Crystal record: Bi3Sb2Te2 (C2/m)

The starting structure is a calculated one from the Alexandria database (agm003308584).

How was it computed?
r2SCAN: meta-GGA DFT (VASP), gave the structure
PBEsol: plane-wave DFT (VASP), relaxed for itself
PET-OMAD-S: machine-learned potential, relaxed for itself
BEEF-vdW: plane-wave DFT (VASP), relaxed for itself

Computing times, on virtual CPUs of a shared Intel Xeon server
Method | k-points | One run
r2SCAN (VASP) | 9×9×6 | 4 min on 12 CPUs
PBEsol (VASP) | 9×9×6 | 2.5 min on 6 CPUs
BEEF-vdW (VASP) | 9×9×6 | 3.7 min on 8 CPUs
PET-OMAD-S | n/a | under 1 s on 1 CPU
One run is the wall time to compute the 7-atom cell from scratch, at fixed geometry with those k-points, plus any analysis of its bands, orbitals and charges, which differs between methods.

BEEF-vdW is a GGA with nonlocal correlation for dispersion forces, fitted with surface chemistry in mind. The density of states is a broadened average over interpolated bands, and can be 20% or more from the value at the Fermi level itself.

Where are the atoms?
data_Bi3Sb2Te2
_symmetry_space_group_name_H-M 'C2/m'
_symmetry_Int_Tables_number 12
_cell_length_a 15.764
_cell_length_b 4.477
_cell_length_c 7.539
_cell_angle_alpha 90
_cell_angle_beta 110.16
_cell_angle_gamma 90
loop_
_atom_site_label
_atom_site_fract_x
_atom_site_fract_y
_atom_site_fract_z
Sb1 0.0801 0 0.4477
Te1 0.6433 0 0.02
Bi1 0 0 0
Bi2 0.3044 0 0.3338

What does the calculation predict?
Property | r2SCAN | PBEsol | PET-OMAD-S | BEEF-vdW
Formation energy (eV/atom) | −0.039 | −0.015 | −0.034 | −0.036
Volume per atom (Å³) | 35.67 | 33.90 | 33.95 | 37.29
Bulk modulus (GPa) | n/a | n/a | 41 | n/a
Density of states at E_F (states/eV per atom) | 0.28 | 0.30 | n/a | 0.34

It has no band gap in r2SCAN.

What is known of its stability?
At 0 K, PET-OMAD-S finds no imaginary vibration in a supercell of 56 atoms.